Relaxed structures: Ti2N

In Ti2N, every Ti atom was replaced by V, Ta or W. Each began in the structure of Ti2N, and the atoms and the lattice relaxed within its symmetry.

V2N (I41/amd), relaxed in LDA (GPAW):
{"group": "I4_1/amd", "origin": 2, "cell": {"a": 3.938, "c": 7.885}, "sites": [["N", "4b", 0, 0.25, 0.375], ["V", "8e", 0, 0.25, 0.1321]]}

Ta2N (I41/amd), relaxed in LDA (GPAW):
{"group": "I4_1/amd", "origin": 2, "cell": {"a": 4.341, "c": 8.069}, "sites": [["N", "4b", 0, 0.25, 0.375], ["Ta", "8e", 0, 0.25, 0.1118]]}

W2N (I41/amd), relaxed in LDA (GPAW) (doubtful):
{"group": "I4_1/amd", "origin": 2, "cell": {"a": 4.216, "c": 7.858}, "sites": [["N", "4b", 0, 0.25, 0.375], ["W", "8e", 0, 0.25, 0.1105]]}

W2N (I41/amd), held on the lattice of Ti2N, relaxed in LDA (GPAW):
{"group": "I4_1/amd", "origin": 2, "cell": {"a": 4.078, "c": 8.706}, "sites": [["N", "4b", 0, 0.25, 0.375], ["W", "8e", 0, 0.25, 0.1164]]}
